Relaxed structures: BiSb3Te6

One point defect at a time was put into BiSb3Te6: Sb vacancy (site 1 of 3); Te-on-Sb antisite (site 2 of 3); Te vacancy (site 4 of 6). The perfect cell has 30 atoms. Its lattice was held, and the atoms relaxed.

A neutral Sb vacancy (site 1 of 3) in BiSb3Te6 (Cm), 30-atom cell, spin-polarized, relaxed in PBE+D3(BJ) (VASP):
29
Lattice="-6.4531 -3.7257 0 0 -7.4514 0 2.151 1.2419 19.9558" pbc="T T T"
Sb -2.144 -6.148 1.796
Sb -4.348 -2.51 1.806
Sb 0.057 -2.509 1.796
Te -2.159 -1.247 3.526
Te -4.296 -4.969 3.579
Te 0.002 -4.961 3.579
Te -4.308 -7.455 6.201
Te -2.157 -3.729 6.201
Te -0.003 -0.002 6.177
Bi -2.151 -6.223 8
Bi -4.304 -2.485 8.027
Bi -0.012 -2.477 8
Te -4.305 -4.974 10.127
Te -0.007 -4.967 10.127
Te -2.166 -1.25 10.108
Sb -4.313 -7.448 12.104
Sb -2.154 -3.737 12.104
Sb -0.005 -0.003 12.163
Te -2.173 -6.203 13.838
Te -4.308 -2.487 13.844
Te -0.006 -2.506 13.838
Te 0.015 -5.016 16.345
Te -4.337 -4.931 16.345
Te -2.102 -1.213 16.285
Sb -4.277 -7.439 17.846
Sb -2.128 -3.711 17.846
Te -2.106 -6.224 19.891
Te 0.01 -2.437 19.891
Te 2.108 1.217 19.887
